Relaxed structures: LaIrSi3

The amount of Al in LaIrSi3 was varied, by putting it in place of one Si atom (5-fold site) in cells of 25 and 10 atoms. In each cell the atoms and the lattice relaxed.

Al substituting for Si (5-fold site) in LaIrSi3 (I4mm), 16.7% Al, relaxed in PBE (GPAW):
10
Lattice="-2.1657 -2.1657 4.9742 2.1657 2.1657 4.9742 -4.3321 4.3321 0" pbc="T T T"
La 0 0 0.005
Al -2.166 2.166 0.905
Ir 0 0 3.45
La -2.166 2.166 4.938
Si 0 0 5.831
Si -2.086 -0.003 7.355
Si 0.003 2.086 7.355
Si -4.336 2.246 7.355
Si -2.246 4.336 7.355
Ir -2.166 2.166 8.386

Al substituting for Si (5-fold site) in LaIrSi3 (I4mm), 16.7% Al, relaxed in AM05 (VASP):
10
Lattice="-2.1354 -2.1354 4.931 2.1354 2.1354 4.931 -4.2738 4.2738 0" pbc="T T T"
La 0 0 0.006
Al -2.137 2.137 0.901
Ir 0 0 3.422
La -2.137 2.137 4.893
Si 0 0 5.772
Si -2.047 -0.002 7.29
Si 0.002 2.047 7.29
Si -4.275 2.227 7.29
Si -2.227 4.275 7.29
Ir -2.137 2.137 8.321
